Relaxed structures: Ga2SeS

The S and Se atoms of Ga2SeS were arranged in different patterns on the sites that they share. All patterns used one cell of 16 atoms with 8 of these sites, and the atoms and the lattice relaxed.

Ga2SeS (P3m1), relaxed in PBE+D3(BJ) (GPAW):
{"group": "P3m1", "cell": {"a": 3.692, "c": 31.412}, "sites": [["Ga", "1a", 0, 0, 0.0385], ["Ga", "1a", 0, 0, 0.4604], ["Ga", "1a", 0, 0, 0.5384], ["Ga", "1a", 0, 0, 0.9602], ["Ga", "1b", "1/3", "2/3", 0.2104], ["Ga", "1b", "1/3", "2/3", 0.2883], ["Ga", "1b", "1/3", "2/3", 0.7103], ["Ga", "1b", "1/3", "2/3", 0.7884], ["S", "1a", 0, 0, 0.6766], ["S", "1b", "1/3", "2/3", 0.0721], ["S", "1b", "1/3", "2/3", 0.4266], ["S", "1b", "1/3", "2/3", 0.9265], ["Se", "1a", 0, 0, 0.1714], ["Se", "1a", 0, 0, 0.3273], ["Se", "1a", 0, 0, 0.8273], ["Se", "1b", "1/3", "2/3", 0.5774]]}

Ga2SeS (P-3m1), P-3m1 order with 17% unlike pairs, relaxed in PBE+D3(BJ) (GPAW):
{"group": "P-3m1", "cell": {"a": 3.693, "c": 31.402}, "sites": [["Ga", "2d", "1/3", "2/3", 0.0823], ["Ga", "2d", "1/3", "2/3", 0.1606], ["Ga", "2d", "1/3", "2/3", 0.5895], ["Ga", "2d", "1/3", "2/3", 0.6675], ["S", "2d", "1/3", "2/3", 0.8058], ["S", "2d", "1/3", "2/3", 0.9513], ["Se", "2d", "1/3", "2/3", 0.2935], ["Se", "2d", "1/3", "2/3", 0.4495]]}

Ga2SeS (P-3m1), P-3m1 order with 0% unlike pairs, relaxed in PBE+D3(BJ) (GPAW):
{"group": "P-3m1", "cell": {"a": 3.693, "c": 15.693}, "sites": [["Ga", "2d", "1/3", "2/3", 0.679], ["Ga", "2d", "1/3", "2/3", 0.8353], ["S", "2d", "1/3", "2/3", 0.0974], ["Se", "2d", "1/3", "2/3", 0.3991]]}
